Orthorhombic Y2Cu2O2SeS from first principles

This crystal was modelled from YCuOSe (P4/nmm) by replacing 50% of the Se by S in an ordered pattern.

How was it computed?
We optimised the atoms and lattice with plane-wave HSE06 in our DFT code, keeping the symmetry. For comparison we relaxed it with r2SCAN (our DFT code) and the machine-learned potential MACE-MPA-0+D3(BJ).

Computing times, on virtual CPUs of a shared Intel Xeon server
Method | k-points | One run
HSE06 (our DFT code) | 5×5×5 | 1.7 min on 8 CPUs
HSE06 (VASP) | 3×3×3 | not given
r2SCAN (our DFT code) | 5×5×5 | 1.9 min on 2 CPUs
r2SCAN+rVV10 (our DFT code) | 5×5×5 | 60 s on 2 CPUs
DD-RSH-CAM (our DFT code) | 3×3×3 | 2.9 min on 2 CPUs
G0W0@HSE06 (VASP) | 2×2×2 | not given
evGW0@r2SCAN (VASP) | 2×2×2 | not given
MACE-MPA-0+D3(BJ) | n/a | 1.1 s on 1 CPU
One run is the wall time to compute the 16-atom cell from scratch, at fixed geometry with those k-points, plus any analysis of its bands, orbitals and charges, which differs between methods. One run of DD-RSH-CAM (our DFT code) leaves out the run for its permittivity. Semilocal runs correct the energies, forces and stresses of HSE06 (VASP) for a coarse k-mesh, and a single run's time leaves them out.

The formation energy's elemental references include the S8 molecule.

What does the calculation predict?
Property | HSE06 | r2SCAN | MACE-MPA-0+D3(BJ)
Band gap (eV) | 2.53 | 1.84 | n/a
Formation energy (eV/atom) | −2.193 | −2.226 | −2.090
Volume per atom (Å³) | 15.88 | 15.77 | 15.44
Bulk modulus (GPa) | n/a | n/a | 79
Harmonic-mean electron mass (m_e) | 0.302 | 0.321 | n/a
Harmonic-mean hole mass (m_e) | 0.67 | 0.83 | n/a

In HSE06 the gap is direct in this ordered cell; the valence edge is mainly Cu d, S p and Se p. The self-consistent evGW0@r2SCAN in the program VASP gives a band gap of 2.29 eV.

What is known of its stability?
At 0 K, PBEsol in our DFT code finds no imaginary vibration at the zone centre. Its HSE06 energy of mixing from YCuOSe and YCuOS in the P4/nmm structure is +4 meV/atom.

Where are the atoms?
{"space_group": "Imma (No. 74)", "abc_angstrom": [5.435, 5.45, 17.16], "angles": [90, 90, 90], "sites": [["O", "8f", 0.2495, 0, 0], ["Cu", "8g", 0.25, 0.0117, 0.75], ["Se", "4e", 0, 0.25, 0.3405], ["S", "4e", 0, 0.75, 0.1613], ["Y", "4e", 0, 0.25, 0.5646], ["Y", "4e", 0, 0.25, 0.065]]}